Relaxed structures: PbSb2Te4

In PbSb2Te4, one Te atom in 16 (3-fold site) was replaced by P, Cl or Br. All runs used one cell of 28 atoms, in which the atoms and the lattice relaxed.

PbSb2Te4 (R-3m), relaxed in r2SCAN+rVV10 (VASP):
{"group": "R-3m", "cell": {"a": 4.367, "c": 42.395}, "sites": [["Pb", "3a", 0, 0, 0], ["Sb", "6c", 0, 0, 0.4263], ["Te", "6c", 0, 0, 0.1317], ["Te", "6c", 0, 0, 0.2864]]}

PbSb2Te4 (R-3m), relaxed in LDA (CP2K):
{"group": "R-3m", "cell": {"a": 4.333, "c": 40.758}, "sites": [["Pb", "3a", 0, 0, 0], ["Sb", "6c", 0, 0, 0.4276], ["Te", "6c", 0, 0, 0.1349], ["Te", "6c", 0, 0, 0.2863]]}

P substituting for Te (3-fold site) in PbSb2Te4 (R-3m), 1 in 16, relaxed in r2SCAN+rVV10 (VASP):
{"group": "R3m", "cell": {"a": 8.64, "c": 42.044}, "sites": [["P", "3a", 0, 0, 0.129], ["Pb", "3a", 0, 0, 0.9982], ["Pb", "9b", 0.1704, 0.3408, 0.3353], ["Sb", "3a", 0, 0, 0.4284], ["Sb", "3a", 0, 0, 0.5695], ["Sb", "9b", 0.1679, 0.3358, 0.9061], ["Sb", "9b", 0.1802, 0.3604, 0.7637], ["Te", "3a", 0, 0, 0.2851], ["Te", "3a", 0, 0, 0.7138], ["Te", "3a", 0, 0, 0.8661], ["Te", "9b", 0.002, 0.501, 0.714], ["Te", "9b", 0.0027, 0.5014, 0.2849], ["Te", "9b", 0.0032, 0.5016, 0.1345], ["Te", "9b", 0.0057, 0.5028, 0.8648]]}

P substituting for Te (3-fold site) in PbSb2Te4 (R-3m), 1 in 16, relaxed in rev-vdW-DF2 (VASP):
{"group": "R3m", "cell": {"a": 8.683, "c": 41.648}, "sites": [["P", "3a", 0, 0, 0.8685], ["Pb", "3a", 0, 0, 0.0022], ["Pb", "9b", 0.008, 0.504, 0.9979], ["Sb", "3a", 0, 0, 0.4321], ["Sb", "3a", 0, 0, 0.5712], ["Sb", "9b", 0.0028, 0.5014, 0.4282], ["Sb", "9b", 0.0265, 0.5132, 0.5683], ["Te", "3a", 0, 0, 0.1356], ["Te", "3a", 0, 0, 0.2848], ["Te", "3a", 0, 0, 0.7151], ["Te", "9b", 0.1681, 0.3362, 0.6189], ["Te", "9b", 0.1681, 0.3363, 0.1971], ["Te", "9b", 0.1686, 0.3372, 0.0491], ["Te", "9b", 0.1703, 0.3405, 0.4706]]}

P substituting for Te (3-fold site) in PbSb2Te4 (R-3m), 1 in 16, relaxed in LDA (CP2K):
{"group": "R3m", "cell": {"a": 8.562, "c": 40.757}, "sites": [["P", "3a", 0, 0, 0.1319], ["Pb", "3a", 0, 0, 0.9974], ["Pb", "9b", 0.1706, 0.3413, 0.3356], ["Sb", "3a", 0, 0, 0.428], ["Sb", "3a", 0, 0, 0.5678], ["Sb", "9b", 0.168, 0.336, 0.9056], ["Sb", "9b", 0.1797, 0.3594, 0.7649], ["Te", "3a", 0, 0, 0.2858], ["Te", "3a", 0, 0, 0.7144], ["Te", "3a", 0, 0, 0.8642], ["Te", "9b", 0.0026, 0.5013, 0.7135], ["Te", "9b", 0.0029, 0.5015, 0.1365], ["Te", "9b", 0.0038, 0.5019, 0.285], ["Te", "9b", 0.0079, 0.5039, 0.8624]]}

Cl substituting for Te (3-fold site) in PbSb2Te4 (R-3m), 1 in 16, relaxed in r2SCAN+rVV10 (VASP):
{"group": "R3m", "cell": {"a": 8.776, "c": 41.854}, "sites": [["Cl", "3a", 0, 0, 0.8726], ["Pb", "3a", 0, 0, 0.9995], ["Pb", "9b", 0.1687, 0.3375, 0.3346], ["Sb", "3a", 0, 0, 0.4275], ["Sb", "3a", 0, 0, 0.5729], ["Sb", "9b", 0.1675, 0.3349, 0.7607], ["Sb", "9b", 0.1698, 0.3395, 0.9066], ["Te", "3a", 0, 0, 0.1326], ["Te", "3a", 0, 0, 0.2808], ["Te", "3a", 0, 0, 0.7126], ["Te", "9b", 0.0006, 0.5003, 0.8672], ["Te", "9b", 0.0008, 0.5004, 0.2855], ["Te", "9b", 0.1668, 0.3336, 0.0468], ["Te", "9b", 0.1683, 0.3367, 0.4658]]}

Cl substituting for Te (3-fold site) in PbSb2Te4 (R-3m), 1 in 16, relaxed in rev-vdW-DF2 (VASP):
{"group": "R3m", "cell": {"a": 8.815, "c": 41.424}, "sites": [["Cl", "3a", 0, 0, 0.8709], ["Pb", "3a", 0, 0, 0.9996], ["Pb", "9b", 0.1689, 0.3378, 0.3347], ["Sb", "3a", 0, 0, 0.4286], ["Sb", "3a", 0, 0, 0.5714], ["Sb", "9b", 0.1676, 0.3352, 0.7621], ["Sb", "9b", 0.1693, 0.3386, 0.9055], ["Te", "3a", 0, 0, 0.135], ["Te", "3a", 0, 0, 0.2801], ["Te", "3a", 0, 0, 0.7135], ["Te", "9b", 0.0001, 0.5001, 0.8648], ["Te", "9b", 0.0009, 0.5005, 0.2846], ["Te", "9b", 0.1668, 0.3335, 0.0474], ["Te", "9b", 0.1681, 0.3361, 0.468]]}

Cl substituting for Te (3-fold site) in PbSb2Te4 (R-3m), 1 in 16, relaxed in LDA (CP2K):
{"group": "R3m", "cell": {"a": 8.699, "c": 40.293}, "sites": [["Cl", "3a", 0, 0, 0.1304], ["Pb", "3a", 0, 0, 0.0004], ["Pb", "9b", 0.0044, 0.5022, 0.9987], ["Sb", "3a", 0, 0, 0.4285], ["Sb", "3a", 0, 0, 0.5713], ["Sb", "9b", 0.0015, 0.5008, 0.5713], ["Sb", "9b", 0.0043, 0.5022, 0.4277], ["Te", "3a", 0, 0, 0.2872], ["Te", "3a", 0, 0, 0.719], ["Te", "3a", 0, 0, 0.8642], ["Te", "9b", 0.0001, 0.5, 0.1359], ["Te", "9b", 0.0005, 0.5002, 0.2868], ["Te", "9b", 0.0033, 0.5017, 0.8645], ["Te", "9b", 0.1669, 0.3337, 0.0481]]}

Br substituting for Te (3-fold site) in PbSb2Te4 (R-3m), 1 in 16, relaxed in r2SCAN+rVV10 (VASP):
{"group": "R3m", "cell": {"a": 8.794, "c": 41.903}, "sites": [["Br", "3a", 0, 0, 0.8692], ["Pb", "3a", 0, 0, 0.9993], ["Pb", "9b", 0.1695, 0.3389, 0.3348], ["Sb", "3a", 0, 0, 0.4266], ["Sb", "3a", 0, 0, 0.5732], ["Sb", "9b", 0.1677, 0.3354, 0.7606], ["Sb", "9b", 0.1715, 0.3429, 0.9074], ["Te", "3a", 0, 0, 0.1325], ["Te", "3a", 0, 0, 0.2821], ["Te", "3a", 0, 0, 0.713], ["Te", "9b", 0.0004, 0.5002, 0.7132], ["Te", "9b", 0.0011, 0.5006, 0.2857], ["Te", "9b", 0.0014, 0.5007, 0.8677], ["Te", "9b", 0.1673, 0.3346, 0.4652]]}

Br substituting for Te (3-fold site) in PbSb2Te4 (R-3m), 1 in 16, relaxed in rev-vdW-DF2 (VASP):
{"group": "R3m", "cell": {"a": 8.832, "c": 41.503}, "sites": [["Br", "3a", 0, 0, 0.1323], ["Pb", "3a", 0, 0, 0.0009], ["Pb", "9b", 0.0057, 0.5029, 0.9983], ["Sb", "3a", 0, 0, 0.4285], ["Sb", "3a", 0, 0, 0.5724], ["Sb", "9b", 0.0023, 0.5012, 0.5713], ["Sb", "9b", 0.0088, 0.5044, 0.4271], ["Te", "3a", 0, 0, 0.2861], ["Te", "3a", 0, 0, 0.7185], ["Te", "3a", 0, 0, 0.8651], ["Te", "9b", 0.1667, 0.3334, 0.1993], ["Te", "9b", 0.1671, 0.3343, 0.6195], ["Te", "9b", 0.1672, 0.3343, 0.468], ["Te", "9b", 0.1674, 0.3349, 0.0485]]}

Br substituting for Te (3-fold site) in PbSb2Te4 (R-3m), 1 in 16, relaxed in LDA (CP2K):
{"group": "R3m", "cell": {"a": 8.72, "c": 40.357}, "sites": [["Br", "3a", 0, 0, 0.8666], ["Pb", "3a", 0, 0, 0.9993], ["Pb", "9b", 0.1696, 0.3392, 0.335], ["Sb", "3a", 0, 0, 0.4277], ["Sb", "3a", 0, 0, 0.5717], ["Sb", "9b", 0.1677, 0.3354, 0.7619], ["Sb", "9b", 0.1709, 0.3418, 0.9065], ["Te", "3a", 0, 0, 0.1357], ["Te", "3a", 0, 0, 0.2824], ["Te", "3a", 0, 0, 0.7131], ["Te", "9b", 0.0005, 0.5002, 0.713], ["Te", "9b", 0.0008, 0.5004, 0.8646], ["Te", "9b", 0.0009, 0.5005, 0.2854], ["Te", "9b", 0.1668, 0.3337, 0.4681]]}
